Ta4Mo3Ir (Pmmm)

The starting structure is a calculated one from the Alexandria database (agm006060210).

Method
r2SCAN: meta-GGA DFT (our DFT code), gave the structure
PBEsol: plane-wave DFT (our DFT code), relaxed for itself
PET-OMat-S: machine-learned potential, relaxed for itself
HSE06: hybrid DFT (our DFT code), relaxed for itself

Computing times, on virtual CPUs of a shared AMD EPYC server
Method | k-points | One run
r2SCAN (our DFT code) | 11×8×4 | 74 s on 1 CPU
r2SCAN (VASP) | 11×8×4 | not given
PBEsol (our DFT code) | 11×8×4 | 54 s on 1 CPU
MGGAC (VASP) | 11×8×4 | not given
r2SCAN+SOC (our DFT code) | 11×8×4 | 66 s on 4 CPUs
HSE06 (our DFT code) | 10×8×4 | 55 s on 6 CPUs
PET-OMat-S | n/a | under 1 s on 1 CPU
PBEsol+DMFT (w2dynamics) | 12×8×4 | not given
One run is the wall time to compute the 8-atom cell from scratch, at fixed geometry with those k-points, plus any analysis of its bands, orbitals and charges, which differs between methods. DMFT's k-points and times are for primitive cells, which can have fewer atoms, and one run covers its bands and all the iterations of its loop.

HSE06 tends to make a metal's bands too wide and its moments too large, so a GGA is often nearer to measurement. The density of states is a broadened average over interpolated bands, and can be 20% or more from the value at the Fermi level itself. A review of the runs doubts the density of states, as the average over energy may be far from the value at the Fermi level itself, and can even change the other way.

Structure
The crystal is orthorhombic (Pmmm). Its primitive cell in POSCAR format:
Ta4Mo3Ir
1.0
3.2261 0 0
0 4.5269 0
0 0 9.0282
Mo Ta Ir
3 4 1
Direct
0.5 0.5 0
0.5 0 0.2555
0.5 0 0.7445
0 0 0
0 0 0.5
0 0.5 0.2486
0 0.5 0.7514
0.5 0.5 0.5

Properties
Property | Method and value
Formation energy (eV/atom) | r2SCAN gives −0.357, PBEsol gives −0.320, PET-OMat-S gives −0.326, HSE06 gives −0.413
Bulk modulus (GPa) | PBEsol gives 261, PET-OMat-S gives 235, HSE06 gives 263
Density of states within 0.4 eV of E_F (states/eV per atom) | r2SCAN gives 0.52, PBEsol gives 0.55, HSE06 gives 0.43
Shear modulus (GPa) | PBEsol gives 106, PET-OMat-S gives 89, HSE06 gives 103

Stability
At 0 K, PBEsol finds no imaginary vibration at the zone centre.